Relaxed structures: BaSr2Ca3

One point defect at a time was put into BaSr2Ca3: Ba vacancy; N interstitial. The perfect cell has 24 atoms. Its lattice was held, and the atoms relaxed.

BaSr2Ca3 (P4/mmm), relaxed in r2SCAN+SOC (our DFT code):
{"group": "P4/mmm", "cell": {"a": 4.756, "c": 13.565}, "sites": [["Ba", "1a", 0, 0, 0], ["Ca", "1d", 0.5, 0.5, 0.5], ["Ca", "2h", 0.5, 0.5, 0.178], ["Sr", "2g", 0, 0, 0.338]]}

BaSr2Ca3 (P4/mmm), relaxed in vdW-DF (SIESTA):
{"group": "P4/mmm", "cell": {"a": 4.598, "c": 13.66}, "sites": [["Ba", "1a", 0, 0, 0], ["Ca", "1d", 0.5, 0.5, 0.5], ["Ca", "2h", 0.5, 0.5, 0.1716], ["Sr", "2g", 0, 0, 0.3356]]}

A neutral Ba vacancy in BaSr2Ca3 (P4/mmm), 24-atom cell, relaxed in r2SCAN (our DFT code):
{"group": "I4/mmm", "cell": {"a": 9.513, "c": 27.124}, "sites": [["Ba", "2b", 0, 0, 0.5], ["Ba", "4c", 0, 0.5, 0], ["Ca", "8f", 0.25, 0.25, 0.25], ["Ca", "16m", 0.2245, 0.2245, 0.0831], ["Sr", "4e", 0, 0, 0.178], ["Sr", "4e", 0, 0, 0.3397], ["Sr", "8g", 0, 0.5, 0.1667]]}

A neutral Ba vacancy in BaSr2Ca3 (P4/mmm), 24-atom cell, relaxed in PBEsol (our DFT code):
{"group": "I4/mmm", "cell": {"a": 9.185, "c": 26.692}, "sites": [["Ba", "2b", 0, 0, 0.5], ["Ba", "4c", 0, 0.5, 0], ["Ca", "8f", 0.25, 0.25, 0.25], ["Ca", "16m", 0.2254, 0.2254, 0.0814], ["Sr", "4e", 0, 0, 0.1766], ["Sr", "4e", 0, 0, 0.3397], ["Sr", "8g", 0, 0.5, 0.1655]]}

A neutral Ba vacancy in BaSr2Ca3 (P4/mmm), 24-atom cell, relaxed in r2SCAN+SOC (our DFT code):
{"group": "I4/mmm", "cell": {"a": 9.511, "c": 27.131}, "sites": [["Ba", "2b", 0, 0, 0.5], ["Ba", "4c", 0, 0.5, 0], ["Ca", "8f", 0.25, 0.25, 0.25], ["Ca", "16m", 0.2246, 0.2246, 0.0831], ["Sr", "4e", 0, 0, 0.178], ["Sr", "4e", 0, 0, 0.3397], ["Sr", "8g", 0, 0.5, 0.1667]]}

A neutral Ba vacancy in BaSr2Ca3 (P4/mmm), 24-atom cell, relaxed in vdW-DF (SIESTA):
{"group": "I4/mmm", "cell": {"a": 9.196, "c": 27.319}, "sites": [["Ba", "2b", 0, 0, 0.5], ["Ba", "4c", 0, 0.5, 0], ["Ca", "8f", 0.25, 0.25, 0.25], ["Ca", "16m", 0.2338, 0.2338, 0.0813], ["Sr", "4e", 0, 0, 0.1734], ["Sr", "4e", 0, 0, 0.3378], ["Sr", "8g", 0, 0.5, 0.1651]]}

A neutral N interstitial in BaSr2Ca3 (P4/mmm), 24-atom cell, relaxed in r2SCAN (our DFT code):
{"group": "Imm2", "cell": {"a": 9.513, "b": 9.513, "c": 27.124}, "sites": [["Ba", "4c", 0.2256, 0, 0.2454], ["Ba", "4c", 0.2358, 0, 0.7365], ["Ca", "4d", 0, 0.2641, 0.8282], ["Ca", "4d", 0, 0.2717, 0.9908], ["Ca", "4d", 0, 0.2737, 0.6531], ["Ca", "4d", 0, 0.2752, 0.147], ["Ca", "4d", 0, 0.3139, 0.4753], ["Ca", "4d", 0, 0.3159, 0.3452], ["N", "2b", 0, 0.5, 0.4101], ["Sr", "4c", 0.2189, 0, 0.566], ["Sr", "4c", 0.228, 0, 0.91], ["Sr", "4c", 0.2323, 0, 0.0734], ["Sr", "4c", 0.234, 0, 0.408]]}

A neutral N interstitial in BaSr2Ca3 (P4/mmm), 24-atom cell, relaxed in PBEsol (our DFT code):
{"group": "Imm2", "cell": {"a": 9.185, "b": 9.185, "c": 26.692}, "sites": [["Ba", "4c", 0.2269, 0, 0.2452], ["Ba", "4c", 0.2406, 0, 0.7369], ["Ca", "4d", 0, 0.2611, 0.8247], ["Ca", "4d", 0, 0.2661, 0.9925], ["Ca", "4d", 0, 0.2683, 0.6561], ["Ca", "4d", 0, 0.2685, 0.149], ["Ca", "4d", 0, 0.3092, 0.4744], ["Ca", "4d", 0, 0.3102, 0.343], ["N", "2b", 0, 0.5, 0.4096], ["Sr", "4c", 0.222, 0, 0.5674], ["Sr", "4c", 0.2257, 0, 0.9087], ["Sr", "4c", 0.2393, 0, 0.0738], ["Sr", "4c", 0.2423, 0, 0.4076]]}

A neutral N interstitial in BaSr2Ca3 (P4/mmm), 24-atom cell, relaxed in r2SCAN+SOC (our DFT code):
{"group": "Imm2", "cell": {"a": 9.511, "b": 9.511, "c": 27.131}, "sites": [["Ba", "4c", 0.2257, 0, 0.2454], ["Ba", "4c", 0.2359, 0, 0.7365], ["Ca", "4d", 0, 0.2641, 0.8281], ["Ca", "4d", 0, 0.2717, 0.9908], ["Ca", "4d", 0, 0.2735, 0.6531], ["Ca", "4d", 0, 0.2752, 0.147], ["Ca", "4d", 0, 0.3138, 0.4752], ["Ca", "4d", 0, 0.3158, 0.3452], ["N", "2b", 0, 0.5, 0.4101], ["Sr", "4c", 0.2189, 0, 0.566], ["Sr", "4c", 0.2279, 0, 0.91], ["Sr", "4c", 0.2325, 0, 0.0734], ["Sr", "4c", 0.2341, 0, 0.408]]}

A neutral N interstitial in BaSr2Ca3 (P4/mmm), 24-atom cell, relaxed in vdW-DF (SIESTA):
{"group": "Imm2", "cell": {"a": 9.196, "b": 9.196, "c": 27.319}, "sites": [["Ba", "4c", 0.2365, 0, 0.2447], ["Ba", "4c", 0.2463, 0, 0.7373], ["Ca", "4d", 0, 0.2557, 0.6563], ["Ca", "4d", 0, 0.2564, 0.8237], ["Ca", "4d", 0, 0.2568, 0.1506], ["Ca", "4d", 0, 0.2591, 0.9931], ["Ca", "4d", 0, 0.3043, 0.4741], ["Ca", "4d", 0, 0.3046, 0.3421], ["N", "2b", 0, 0.5, 0.4085], ["Sr", "4c", 0.2242, 0, 0.9083], ["Sr", "4c", 0.2314, 0, 0.5677], ["Sr", "4c", 0.2473, 0, 0.0739], ["Sr", "4c", 0.2494, 0, 0.4081]]}
